Relaxed structures: Pd6BBi2

In Pd6BBi2, one Bi atom in 8 was replaced by Ge or Sn. All runs used one cell of 36 atoms, in which the atoms and the lattice relaxed.

Ge substituting for Bi in Pd6BBi2 (Fm-3m), 1 in 8, relaxed in r2SCAN (VASP):
{"group": "P-43m", "cell": {"a": 8.379}, "sites": [["B", "4e", 0.2507, 0.2507, 0.7493], ["Bi", "1b", 0.5, 0.5, 0.5], ["Bi", "3c", 0, 0.5, 0.5], ["Bi", "3d", 0, 0, 0.5], ["Ge", "1a", 0, 0, 0], ["Pd", "12i", 0.0015, 0.2415, 0.2415], ["Pd", "12i", 0.2482, 0.2482, 0.4977]]}

Ge substituting for Bi in Pd6BBi2 (Fm-3m), 1 in 8, relaxed in PBEsol (VASP):
{"group": "P-43m", "cell": {"a": 8.302}, "sites": [["B", "4e", 0.2514, 0.2514, 0.7486], ["Bi", "1b", 0.5, 0.5, 0.5], ["Bi", "3c", 0, 0.5, 0.5], ["Bi", "3d", 0, 0, 0.5], ["Ge", "1a", 0, 0, 0], ["Pd", "12i", 0.0022, 0.2416, 0.2416], ["Pd", "12i", 0.2481, 0.2481, 0.4957]]}

Sn substituting for Bi in Pd6BBi2 (Fm-3m), 1 in 8, relaxed in r2SCAN (VASP):
{"group": "P-43m", "cell": {"a": 8.4}, "sites": [["B", "4e", 0.2508, 0.2508, 0.7492], ["Bi", "1b", 0.5, 0.5, 0.5], ["Bi", "3c", 0, 0.5, 0.5], ["Bi", "3d", 0, 0, 0.5], ["Pd", "12i", 0.0014, 0.2441, 0.2441], ["Pd", "12i", 0.2489, 0.2489, 0.498], ["Sn", "1a", 0, 0, 0]]}

Sn substituting for Bi in Pd6BBi2 (Fm-3m), 1 in 8, relaxed in PBEsol (VASP):
{"group": "P-43m", "cell": {"a": 8.323}, "sites": [["B", "4e", 0.2512, 0.2512, 0.7488], ["Bi", "1b", 0.5, 0.5, 0.5], ["Bi", "3c", 0, 0.5, 0.5], ["Bi", "3d", 0, 0, 0.5], ["Pd", "12i", 0.0023, 0.2443, 0.2443], ["Pd", "12i", 0.2489, 0.2489, 0.4964], ["Sn", "1a", 0, 0, 0]]}
